Relaxed structures: NbW2S4Se2

Sheets with different numbers of layers were taken from layered NbW2S4Se2, stacked as in the bulk. Each sheet stands free in vacuum, and its atoms and in-plane lattice relaxed.

NbW2S4Se2 (Cm), relaxed in PBE+D3(BJ):
{"group": "Cm", "cell": {"a": 12.161, "b": 3.254, "c": 9.667, "beta": 120.07}, "sites": [["Nb", "2a", 0.0036, 0, 0.9995], ["S", "2a", 0.0046, 0, 0.7453], ["S", "2a", 0.1747, 0.5, 0.0893], ["S", "2a", 0.2754, 0.5, 0.8005], ["S", "2a", 0.3353, 0, 0.4166], ["Se", "2a", 0.0982, 0, 0.4762], ["Se", "2a", 0.4291, 0, 0.1419], ["W", "2a", 0.1682, 0.5, 0.3341], ["W", "2a", 0.3361, 0, 0.6653]]}

A sheet of NbW2S4Se2 (Cm), 1 layer, relaxed in PBE+D3(BJ):
9
Lattice="8.6314 -0.0024 0 -0.6166 3.2061 0 0 0 16.2928" pbc="T T F"
Se 3.723 0.716 6.512
Se 6.207 2.856 6.494
S 0.698 1.797 6.717
W 4.352 2.499 8.208
W 1.908 0.367 8.251
Nb 7.439 1.431 8.257
S 3.765 0.724 9.737
S 0.715 1.8 9.8
S 6.156 2.846 9.769

A sheet of NbW2S4Se2 (Cm), 1 layer, relaxed in r2SCAN+rVV10+SOC:
9
Lattice="8.6768 -0.0013 0 -0.6194 3.2208 0 0 0 16.2928" pbc="T T F"
Se 3.744 0.72 6.531
Se 6.235 2.869 6.511
S 0.706 1.806 6.731
W 1.921 0.37 8.249
W 4.374 2.511 8.206
Nb 7.478 1.438 8.256
S 3.783 0.728 9.72
S 0.724 1.809 9.785
S 6.184 2.859 9.755

A sheet of NbW2S4Se2 (Cm), 2 layers, relaxed in PBE+D3(BJ):
18
Lattice="8.6181 -0.0012 0 -0.6152 3.1988 0 0 0 22.3077" pbc="T T F"
Se 3.718 0.715 6.506
Se 6.196 2.85 6.474
S 0.701 1.793 6.704
W 1.904 0.366 8.249
Nb 7.431 1.429 8.241
W 4.351 2.495 8.204
S 3.76 0.723 9.724
S 0.702 1.794 9.788
S 6.158 2.843 9.754
Se 5.631 1.083 12.532
Se 2.541 2.147 12.54
S 0.122 0.024 12.732
W 3.776 0.726 14.237
W 0.722 1.797 14.262
Nb 6.248 2.86 14.283
S 0.15 0.029 15.821
S 5.578 1.073 15.807
S 2.569 2.153 15.768

A sheet of NbW2S4Se2 (Cm), 2 layers, relaxed in r2SCAN+rVV10+SOC:
18
Lattice="8.6758 -0.0008 0 -0.6191 3.2194 0 0 0 22.3077" pbc="T T F"
Se 3.746 0.72 6.432
Se 6.236 2.868 6.402
S 0.712 1.806 6.625
Nb 7.483 1.439 8.147
W 4.38 2.512 8.108
W 1.922 0.37 8.152
S 3.786 0.728 9.616
S 6.197 2.861 9.648
S 0.718 1.807 9.683
Se 5.66 1.089 12.638
Se 2.554 2.16 12.651
S 0.126 0.024 12.841
W 3.798 0.73 14.328
W 0.727 1.809 14.358
Nb 6.285 2.878 14.375
S 2.584 2.166 15.841
S 0.152 0.029 15.899
S 5.609 1.079 15.88
